Relaxed structures: PdSeS

Films of PdSeS with (001) faces were cut to different thicknesses. Each has the bulk's composition, and bare surfaces. Indices refer to the conventional cell of the ordered crystal (P21/c). The in-plane lattice was held at the bulk's, and all atoms relaxed.

PdSeS (P21/c), relaxed in PBEsol (VASP):
{"group": "P2_1/c", "cell": {"a": 7.336, "b": 5.609, "c": 5.723, "beta": 91.53}, "sites": [["Pd", "2a", 0, 0, 0], ["Pd", "2d", 0.5, 0, 0.5], ["S", "4e", 0.4235, 0.6074, 0.3862], ["Se", "4e", 0.1081, 0.107, 0.3878]]}

The (001) surface of PdSeS (P21/c), 5.8 Å film, relaxed in PBEsol (VASP):
12
Lattice="5.6089 0 0 0 7.3344 0 0 0 17.1947" pbc="T T F"
Se 0.716 6.435 6.218
S 3.532 4.636 6.469
Pd 5.607 4.463 7.436
Pd 2.795 6.634 7.392
Se 4.856 0.431 7.591
S 2.126 3.593 7.64
S 4.93 3.975 9.555
Se 2.051 7.137 9.603
Pd 5.599 0.934 9.803
Pd 2.802 3.105 9.759
S 0.728 2.932 10.726
Se 3.52 1.133 10.977

The (001) surface of PdSeS (P21/c), 8.7 Å film, relaxed in PBEsol (VASP):
18
Lattice="5.6089 0 0 0 7.3344 0 0 0 20.0909" pbc="T T F"
Se 0.771 6.525 6.176
S 3.58 4.637 6.501
Pd 2.925 6.845 7.144
Pd 0.093 4.449 7.334
Se 5.039 0.526 7.682
S 2.238 3.624 7.751
S 4.988 4.429 9.505
Se 2.188 6.674 9.471
Pd 0 0.155 10.045
Pd 2.804 3.823 10.045
Se 3.421 0.972 10.62
S 0.621 3.217 10.585
S 3.371 4.021 12.34
Se 0.57 7.12 12.409
Pd 5.516 3.196 12.757
Pd 2.684 0.8 12.947
S 2.029 3.008 13.59
Se 4.838 1.121 13.914

The (001) surface of PdSeS (P21/c), 11.6 Å film, relaxed in PBEsol (VASP):
24
Lattice="5.6089 0 0 0 7.3344 0 0 0 22.987" pbc="T T F"
Se 0.723 6.382 6.197
S 3.55 4.534 6.517
Pd 2.88 6.728 7.14
Pd 0.065 4.318 7.357
Se 4.969 0.486 7.612
S 2.209 3.496 7.773
Se 2.114 6.763 9.419
S 4.946 4.308 9.514
Pd 5.525 0.178 9.98
Pd 2.766 3.757 10.059
Se 3.341 0.971 10.74
S 0.566 3.23 10.77
S 3.37 4.493 12.217
Se 0.536 6.752 12.247
Pd 5.57 3.966 12.928
Pd 2.721 0.211 13.007
S 2.141 3.416 13.473
Se 4.919 0.96 13.568
S 5.014 4.227 15.214
Se 2.165 7.238 15.375
Pd 2.869 3.405 15.63
Pd 0.075 0.995 15.847
S 0.745 3.189 16.47
Se 3.528 1.341 16.79
